Relaxed structures: In2PI

Hydrostatic pressure was applied to In2PI. The atoms and the lattice relaxed at each pressure.

In2PI (P3m1), at 1.5 GPa, relaxed in PBE+D3(BJ) (VASP):
{"group": "P3m1", "cell": {"a": 4.042, "c": 23.095}, "sites": [["I", "1b", "1/3", "2/3", 0.5917], ["I", "1c", "2/3", "1/3", 0.0768], ["I", "1c", "2/3", "1/3", 0.8038], ["In", "1a", 0, 0, 0.4127], ["In", "1a", 0, 0, 0.7114], ["In", "1b", "1/3", "2/3", 0.1613], ["In", "1b", "1/3", "2/3", 0.9214], ["In", "1c", "2/3", "1/3", 0.2866], ["In", "1c", "2/3", "1/3", 0.5015], ["P", "1a", 0, 0, 0.2216], ["P", "1a", 0, 0, 0.9561], ["P", "1b", "1/3", "2/3", 0.3551]]}

In2PI (P3m1), at 3 GPa, relaxed in PBE+D3(BJ) (VASP):
{"group": "P3m1", "cell": {"a": 4.006, "c": 22.619}, "sites": [["I", "1b", "1/3", "2/3", 0.5961], ["I", "1c", "2/3", "1/3", 0.0728], ["I", "1c", "2/3", "1/3", 0.8056], ["In", "1a", 0, 0, 0.4145], ["In", "1a", 0, 0, 0.7108], ["In", "1b", "1/3", "2/3", 0.1587], ["In", "1b", "1/3", "2/3", 0.9194], ["In", "1c", "2/3", "1/3", 0.2861], ["In", "1c", "2/3", "1/3", 0.5034], ["P", "1a", 0, 0, 0.22], ["P", "1a", 0, 0, 0.9567], ["P", "1b", "1/3", "2/3", 0.3556]]}

In2PI (P3m1), at 4.5 GPa, relaxed in PBE+D3(BJ) (VASP):
{"group": "P3m1", "cell": {"a": 3.973, "c": 22.289}, "sites": [["I", "1b", "1/3", "2/3", 0.5989], ["I", "1c", "2/3", "1/3", 0.0701], ["I", "1c", "2/3", "1/3", 0.8069], ["In", "1a", 0, 0, 0.4158], ["In", "1a", 0, 0, 0.7106], ["In", "1b", "1/3", "2/3", 0.1571], ["In", "1b", "1/3", "2/3", 0.9181], ["In", "1c", "2/3", "1/3", 0.2859], ["In", "1c", "2/3", "1/3", 0.5045], ["P", "1a", 0, 0, 0.2189], ["P", "1a", 0, 0, 0.9574], ["P", "1b", "1/3", "2/3", 0.3559]]}

In2PI (P3m1), at 6 GPa, relaxed in PBE+D3(BJ) (VASP):
{"group": "P3m1", "cell": {"a": 3.942, "c": 22.065}, "sites": [["I", "1b", "1/3", "2/3", 0.6006], ["I", "1c", "2/3", "1/3", 0.0682], ["I", "1c", "2/3", "1/3", 0.8079], ["In", "1a", 0, 0, 0.4167], ["In", "1a", 0, 0, 0.7105], ["In", "1b", "1/3", "2/3", 0.1558], ["In", "1b", "1/3", "2/3", 0.9171], ["In", "1c", "2/3", "1/3", 0.2857], ["In", "1c", "2/3", "1/3", 0.5053], ["P", "1a", 0, 0, 0.2181], ["P", "1a", 0, 0, 0.9581], ["P", "1b", "1/3", "2/3", 0.356]]}
